Relaxed structures: ZrAg

Films of ZrAg with (001) faces were cut to different thicknesses. Each has the bulk's composition, and bare surfaces. The in-plane lattice was held at the bulk's, and all atoms relaxed.

ZrAg (P4/nmm), relaxed in r2SCAN+rVV10:
{"group": "P4/nmm", "origin": 2, "cell": {"a": 3.464, "c": 6.582}, "sites": [["Ag", "2c", 0.25, 0.25, 0.3878], ["Zr", "2c", 0.25, 0.25, 0.8552]]}

The (001) surface of ZrAg (P4/nmm), 6.5 Å film, relaxed in r2SCAN:
4
Lattice="3.4791 0 0 0 3.4791 0 0 0 17.6448" pbc="T T F"
Zr 1.74 0 6.544
Ag 0 1.74 8.1
Ag 1.74 0 9.545
Zr 0 1.74 11.101

The (001) surface of ZrAg (P4/nmm), 6.5 Å film, relaxed in r2SCAN+rVV10:
4
Lattice="3.4644 0 0 0 3.4644 0 0 0 17.6448" pbc="T T F"
Zr 1.732 0 6.541
Ag 0 1.732 8.106
Ag 1.732 0 9.539
Zr 0 1.732 11.104

The (001) surface of ZrAg (P4/nmm), 13.1 Å film, relaxed in r2SCAN:
8
Lattice="3.4791 0 0 0 3.4791 0 0 0 24.1752" pbc="T T F"
Zr 1.74 0 6.536
Ag 0 1.74 8.05
Ag 1.74 0 9.519
Zr 0 1.74 11.138
Zr 1.74 0 13.037
Ag 0 1.74 14.656
Ag 1.74 0 16.125
Zr 0 1.74 17.639

The (001) surface of ZrAg (P4/nmm), 13.1 Å film, relaxed in r2SCAN+rVV10:
8
Lattice="3.4644 0 0 0 3.4644 0 0 0 24.1752" pbc="T T F"
Zr 1.732 0 6.547
Ag 0 1.732 8.069
Ag 1.732 0 9.526
Zr 0 1.732 11.139
Zr 1.732 0 13.036
Ag 0 1.732 14.649
Ag 1.732 0 16.106
Zr 0 1.732 17.628

The (001) surface of ZrAg (P4/nmm), 19.6 Å film, relaxed in r2SCAN:
12
Lattice="3.4791 0 0 0 3.4791 0 0 0 30.7057" pbc="T T F"
Zr 1.74 0 6.492
Ag 0 1.74 8.007
Ag 1.74 0 9.482
Zr 0 1.74 11.102
Zr 1.74 0 13.007
Ag 0 1.74 14.61
Ag 1.74 0 16.095
Zr 0 1.74 17.699
Zr 1.74 0 19.603
Ag 0 1.74 21.223
Ag 1.74 0 22.699
Zr 0 1.74 24.213

The (001) surface of ZrAg (P4/nmm), 19.6 Å film, relaxed in r2SCAN+rVV10:
12
Lattice="3.4644 0 0 0 3.4644 0 0 0 30.7057" pbc="T T F"
Zr 1.732 0 6.517
Ag 0 1.732 8.04
Ag 1.732 0 9.502
Zr 0 1.732 11.117
Zr 1.732 0 13.018
Ag 0 1.732 14.616
Ag 1.732 0 16.09
Zr 0 1.732 17.688
Zr 1.732 0 19.589
Ag 0 1.732 21.203
Ag 1.732 0 22.666
Zr 0 1.732 24.189
